Relaxed structures: Sc2InN3

Shear strain was applied to Sc2InN3 between [100] and [010]. The strain is the decrease of the right angle between them, in hundredths of a radian. Indices refer to the conventional cell of the ordered crystal (Immm). On the cubic axes of the simpler crystal in which Sc and In aren't told apart, [010] is of the type <100> and [100] is of the type <110>. Only the atoms relaxed in the strained cells.

Sc2InN3 (Immm), +2.25% shear strain between [100] and [010], relaxed in PBEsol (VASP):
{"group": "C2/m", "cell": {"a": 5.506, "b": 9.579, "c": 3.22, "beta": 124.49}, "sites": [["In", "2a", 0, 0, 0], ["N", "2d", 0, 0.5, 0.5], ["N", "4h", 0, 0.1759, 0.5], ["Sc", "4g", 0, 0.3329, 0]]}

Sc2InN3 (Immm), +4.5% shear strain between [100] and [010], relaxed in PBEsol (VASP):
{"group": "C2/m", "cell": {"a": 5.447, "b": 9.579, "c": 3.221, "beta": 123.63}, "sites": [["In", "2a", 0, 0, 0], ["N", "2d", 0, 0.5, 0.5], ["N", "4h", 0, 0.1758, 0.5], ["Sc", "4g", 0, 0.3329, 0]]}

Sc2InN3 (Immm), +6.75% shear strain between [100] and [010], relaxed in PBEsol (VASP):
{"group": "C2/m", "cell": {"a": 5.388, "b": 9.579, "c": 3.222, "beta": 122.76}, "sites": [["In", "2a", 0, 0, 0], ["N", "2d", 0, 0.5, 0.5], ["N", "4h", 0, 0.1758, 0.5], ["Sc", "4g", 0, 0.3329, 0]]}

Sc2InN3 (Immm), +6.75% shear strain between [100] and [010], relaxed in LDA (GPAW):
{"group": "C2/m", "cell": {"a": 5.328, "b": 9.471, "c": 3.188, "beta": 122.79}, "sites": [["In", "2a", 0, 0, 0], ["N", "2d", 0, 0.5, 0.5], ["N", "4h", 0, 0.176, 0.5], ["Sc", "4g", 0, 0.3329, 0]]}
